La2Pt2Si3Ge (Amm2)

La2Pt2Si3Ge was modelled from LaPtSi2 (Cmcm) by replacing 25% of the Si by Ge in an ordered pattern.

We optimised the atoms and lattice with plane-wave r2SCAN in VASP, keeping the symmetry. For comparison we relaxed it with PBEsol (VASP) and the machine-learned potential PET-OMat-S.

Computing times, on virtual CPUs of a shared AMD EPYC server
Method | k-points | One run
r2SCAN (VASP) | 9×9×9 | 2.8 min on 12 CPUs
PBEsol (VASP) | 9×9×9 | 2.8 min on 4 CPUs
PET-OMat-S | n/a | under 1 s on 1 CPU
One run is the wall time to compute the 8-atom cell from scratch, at fixed geometry with those k-points, plus any analysis of its bands, orbitals and charges, which differs between methods.

The density of states is a broadened average over interpolated bands, and can be 20% or more from the value at the Fermi level itself.

The crystal is orthorhombic (Amm2). Its primitive cell in JSON:
{"lattice_angstrom": [[0.0, 0.0, -4.3054], [-4.357, 0.0, 0.0], [-2.1785, 8.5281, 0.0]], "species": ["Ge", "Si", "Si", "Si", "La", "La", "Pt", "Pt"], "fractional": [[0.75, 0.5355, 0.929], [0.25, 0.461, 0.0781], [0.75, 0.25, 0.5], [0.25, 0.7509, 0.4982], [0.75, 0.8928, 0.2144], [0.25, 0.1072, 0.7855], [0.75, 0.6838, 0.6323], [0.25, 0.3187, 0.3626]]}

Property | r2SCAN | PBEsol | PET-OMat-S
Formation energy (eV/atom) | −1.113 | −1.088 | −1.046
Volume per atom (Å³) | 20.00 | 19.52 | 20.14
Bulk modulus (GPa) | n/a | n/a | 109
Density of states within 0.4 eV of E_F (states/eV per atom) | 0.33 | 0.35 | n/a

It has no band gap in r2SCAN.

At 0 K, PET-OMat-S finds no imaginary vibration in a supercell of 32 atoms. Its r2SCAN energy of mixing from LaPtSi2 and LaPtGe2 in the Cmcm structure is −23 meV/atom.